Relaxed structures: TaNbP2

The Nb and Ta atoms of TaNbP2 were arranged in different patterns on the sites that they share. All patterns used one cell of 12 atoms with 6 of these sites, and the atoms and the lattice relaxed.

TaNbP2 (Imm2), Imm2 order with 33% unlike pairs, relaxed in PBE (VASP):
{"group": "Imm2", "cell": {"a": 3.339, "b": 3.343, "c": 34.261}, "sites": [["Nb", "2a", 0, 0, 0.8333], ["Nb", "2b", 0, 0.5, 0.0833], ["Nb", "2b", 0, 0.5, 0.7499], ["P", "2a", 0, 0, 0.3057], ["P", "2a", 0, 0, 0.6391], ["P", "2a", 0, 0, 0.9725], ["P", "2b", 0, 0.5, 0.2224], ["P", "2b", 0, 0.5, 0.5558], ["P", "2b", 0, 0.5, 0.8891], ["Ta", "2a", 0, 0, 0.1667], ["Ta", "2a", 0, 0, 0.5001], ["Ta", "2b", 0, 0.5, 0.4169]]}

TaNbP2 (Imm2), Imm2 order with 50% unlike pairs, relaxed in PBE (VASP):
{"group": "Imm2", "cell": {"a": 3.335, "b": 3.348, "c": 11.416}, "sites": [["Nb", "2a", 0, 0, 0.5002], ["P", "2a", 0, 0, 0.9175], ["P", "2b", 0, 0.5, 0.1677], ["Ta", "2b", 0, 0.5, 0.7505]]}

TaNbP2 (Imm2), Imm2 order with 17% unlike pairs, relaxed in PBE (VASP):
{"group": "Imm2", "cell": {"a": 3.338, "b": 3.342, "c": 34.267}, "sites": [["Nb", "2a", 0, 0, 0.8332], ["Nb", "2b", 0, 0.5, 0.4167], ["Nb", "2b", 0, 0.5, 0.7499], ["P", "2a", 0, 0, 0.3058], ["P", "2a", 0, 0, 0.6393], ["P", "2a", 0, 0, 0.9725], ["P", "2b", 0, 0.5, 0.2225], ["P", "2b", 0, 0.5, 0.556], ["P", "2b", 0, 0.5, 0.8891], ["Ta", "2a", 0, 0, 0.1669], ["Ta", "2a", 0, 0, 0.5003], ["Ta", "2b", 0, 0.5, 0.0837]]}
